Crystal record: Ti2RuMoN2 (Imm2)

Ti2RuMoN2 was built from Ti2VMoN2 (Imm2; itself made from Mo2N by substitution) by replacing V by Ru.

How was it computed?
Structure relaxed by r2SCAN in our DFT code. Relaxed separately: the hybrid HSE06 (our DFT code).

Computing times, on virtual CPUs of a shared AMD EPYC server
Method | k-points | One run
r2SCAN (our DFT code) | 11×11×11 | 1.7 min on 1 CPU
TM (VASP) | 11×11×11 | not given
r2SCAN+D3(BJ)+SOC (our DFT code) | 11×11×11 | 2 min on 2 CPUs
HSE06 (our DFT code) | 9×9×9 | 58 s on 6 CPUs
HISS (our DFT code) | 9×9×9 | 58 s on 6 CPUs
One run is the wall time to compute the 6-atom cell from scratch, at fixed geometry with those k-points, plus any analysis of its bands, orbitals and charges, which differs between methods.

The plasma energy is the unscreened one, from the bands' slopes on the Fermi surface, which was sampled on a fine grid of its own, and not on the k-mesh. It is not the plasmon's energy, which is shifted by transitions between bands. Among metals that have been measured, Drude fits to optical data mostly come within 10% of such values for simple and noble metals. They are up to about 40% lower for transition metals and their compounds, and lower still for strongly correlated ones. The mean over directions is a root mean square. The resistivity is only the part that phonons cause in a perfect, ordered crystal, by the Boltzmann equation with harmonic phonons and no thermal expansion. In tests, half of 74 compounds measured 1.1 to 2 times r2SCAN's value, or 1.2 to 2.1 times PBEsol's, in part from their defects. A quarter measured more, carbides often several times as much, and a few about a third less than was computed. The mean over directions is the inverse of the mean conductivity, and is near a polycrystal's value. HSE06 tends to make a metal's bands too wide and its moments too large, so a GGA is often nearer to measurement.

What does the calculation predict?
Formation energy (eV/atom): r2SCAN gives −0.868, HSE06 gives −0.853
Volume per atom (Å³): r2SCAN gives 11.59, HSE06 gives 11.38
Resistivity from phonons at 300 K (mean over directions), in μΩ cm: r2SCAN gives 39.5
Drude plasma energy (mean over directions), in eV: r2SCAN gives 3.29

It has no band gap in r2SCAN, and the states at the Fermi level are mainly Ti d, Mo d and Ru d. It has none in HSE06 or HISS either.

What is known of its stability?
At 0 K, r2SCAN finds no imaginary vibration in a supercell of 384 atoms.

Where are the atoms?
data_Ti2RuMoN2
_symmetry_space_group_name_H-M 'Imm2'
_symmetry_Int_Tables_number 44
_cell_length_a 4.185
_cell_length_b 4.234
_cell_length_c 7.847
_cell_angle_alpha 90
_cell_angle_beta 90
_cell_angle_gamma 90
loop_
_atom_site_label
_atom_site_fract_x
_atom_site_fract_y
_atom_site_fract_z
N1 0.5 0 0.2437
N2 0 0 0.5057
Ti1 0 0 0.246
Ti2 0 0 0.7674
Ru1 0 0.5 0.472
Mo1 0 0.5 0.0151